Computed properties of HfZr2TiMo2O12 (P1)

This crystal was built from Zr2MoO6 (P-1) by replacing 50% of the Zr by Hf in an ordered pattern, then replacing Hf by Ti, then replacing 50% of the Ti by Hf in an ordered pattern.

Method
VASP relaxed the cell in PBEsol, with PBE PAW potentials (O, Ti_sv, Zr_sv, Mo_sv, Hf_pv), a 520 eV cutoff, Gaussian smearing of 0.02 eV. A copy was also relaxed with the machine-learned potential SevenNet-l3i5.

Computing times, on virtual CPUs of a shared AMD EPYC server
Method | k-points | One run
PBEsol (VASP) | 4×4×3 | not given
r2SCAN (Quantum ESPRESSO) | 4×4×3 | 16 min on 16 CPUs
SCAN+rVV10 (VASP) | 4×4×3 | not given
HSE06 (VASP) | 2×2×2 | not given
SevenNet-l3i5 | n/a | 1.4 s on 1 CPU
One run is the wall time to compute the 18-atom cell from scratch, at fixed geometry with those k-points, plus any analysis of its bands, orbitals and charges, which differs between methods.

PBEsol often misses the gap of magnetic compounds like this one. The spins were started parallel, and another order may lie lower.

Properties
Formation energy (eV/atom): PBEsol gives −2.860
Spin moment per atom (μB): PBEsol gives 0.22
Volume per atom (Å³): PBEsol gives 10.74, SevenNet-l3i5 gives 11.40
Bulk modulus (GPa): SevenNet-l3i5 gives 165

It has no band gap in PBEsol. PBEsol+DMFT in the program w2dynamics has no result, as it moved more charge than its fixed density allows.

Stability
At 0 K, SevenNet-l3i5 finds no imaginary vibration in a supercell of 72 atoms.

Structure
The crystal is triclinic, P1 (No. 1), with a = 5.179 Å, b = 5.180 Å, c = 7.801 Å, α = 86.3°, β = 70.9°, γ = 77.9°. Its sites are O (0.054, 0.154, 0.204), (0.545, 0.651, 0.210), (0.461, 0.327, 0.790), (0.934, 0.857, 0.790), (0.989, 0.261, 0.541), (0.484, 0.755, 0.544), (0.519, 0.239, 0.468), (0.005, 0.753, 0.468), (0.918, 0.363, 0.888), (0.417, 0.853, 0.877), (0.590, 0.142, 0.110), (0.087, 0.646, 0.110); Hf (0.174, 0.501, 0.654); Ti (0.664, 0.995, 0.661); Zr (0.327, 0.002, 0.349), (0.829, 0.502, 0.347); Mo (0.001, 0.002, 0.995), (0.503, 0.497, 0.996).